Relaxed structures: PbS

In strained PbS, one S atom in 16 was replaced by P or Cl. All runs used one cell of 32 atoms, in which the atoms and the lattice normal to the strained plane relaxed.

PbS (I4/mmm), under -0.5% of biaxial strain in the (001) plane, relaxed in PBE (VASP):
{"group": "I4/mmm", "cell": {"a": 4.228, "c": 6.016}, "sites": [["Pb", "2a", 0, 0, 0], ["S", "2b", 0, 0, 0.5]]}

P substituting for S in PbS (I4/mmm), under -0.5% of biaxial strain in the (001) plane, 1 in 16, relaxed in PBE (VASP):
{"group": "I4/mmm", "cell": {"a": 11.957, "c": 11.995}, "sites": [["P", "2a", 0, 0, 0], ["Pb", "4d", 0, 0.5, 0.25], ["Pb", "4e", 0, 0, 0.2449], ["Pb", "8f", 0.25, 0.25, 0.25], ["Pb", "8i", 0, 0.2453, 0], ["Pb", "8j", 0, 0.2499, 0.5], ["S", "2b", 0, 0, 0.5], ["S", "4c", 0, 0.5, 0], ["S", "8h", 0.2497, 0.2497, 0.5], ["S", "16n", 0, 0.2503, 0.2503]]}

Cl substituting for S in PbS (I4/mmm), under -0.5% of biaxial strain in the (001) plane, 1 in 16, relaxed in PBE (VASP):
{"group": "I4/mmm", "cell": {"a": 11.957, "c": 12.08}, "sites": [["Cl", "2a", 0, 0, 0], ["Pb", "4d", 0, 0.5, 0.25], ["Pb", "4e", 0, 0, 0.2607], ["Pb", "8f", 0.25, 0.25, 0.25], ["Pb", "8i", 0, 0.2598, 0], ["Pb", "8j", 0, 0.25, 0.5], ["S", "2b", 0, 0, 0.5], ["S", "4c", 0, 0.5, 0], ["S", "8h", 0.2498, 0.2498, 0], ["S", "16n", 0, 0.2498, 0.2498]]}
